Monoclinic InSb2Te3Se from first principles

InSb2Te3Se was derived from InSb2Te4 (R-3m) by replacing 25% of the Te by Se in an ordered pattern.

rev-vdW-DF2: plane-wave DFT (VASP), gave the structure

Computing times, on virtual CPUs of a shared Intel Xeon server
Method | k-points | One run
rev-vdW-DF2 (VASP) | 7×4×2 | 80 s on 12 CPUs
r2SCAN+D3(BJ) (VASP) | 7×4×2 | 7.3 min on 2 CPUs
MS1 (VASP) | 7×4×2 | 8.5 min on 2 CPUs
One run is the wall time to compute the 14-atom cell from scratch, at fixed geometry with those k-points, plus any analysis of its bands, orbitals and charges, which differs between methods.

The density of states is a broadened average over interpolated bands, and can be 20% or more from the value at the Fermi level itself. The k-mesh alone changes the proportions of a cell here by 0.9%, so axial ratios and single lattice constants are uncertain by about that much.

The crystal is monoclinic (Pm). Its primitive cell in extended XYZ format, in Å:
14
Lattice="4.2949 0 0 0 7.4705 -0.0004 0 -2.4911 13.3007" pbc="T T T"
In 0 4.865 13.15
In 2.147 1.357 13.289
Sb 2.147 6.321 3.818
Sb 0 2.415 3.735
Sb 0 2.504 9.61
Sb 2.147 -1.282 9.6
Se 0 0.034 5.286
Se 2.147 3.704 11.498
Te 2.147 3.727 5.462
Te 2.147 1.205 7.925
Te 0 5 7.846
Te 0 0.029 11.55
Te 2.147 1.224 1.752
Te 0 4.997 1.883

Property | rev-vdW-DF2
Formation energy (eV/atom) | −0.192
Volume per atom (Å³) | 30.48
Density of states within 0.4 eV of E_F (states/eV per atom) | 0.38

It has no band gap in rev-vdW-DF2, and the states at the Fermi level are mainly Te p and In s.

Its rev-vdW-DF2 energy of mixing from InSb2Te4 and InSb2Se4 in the R-3m structure is +8 meV/atom.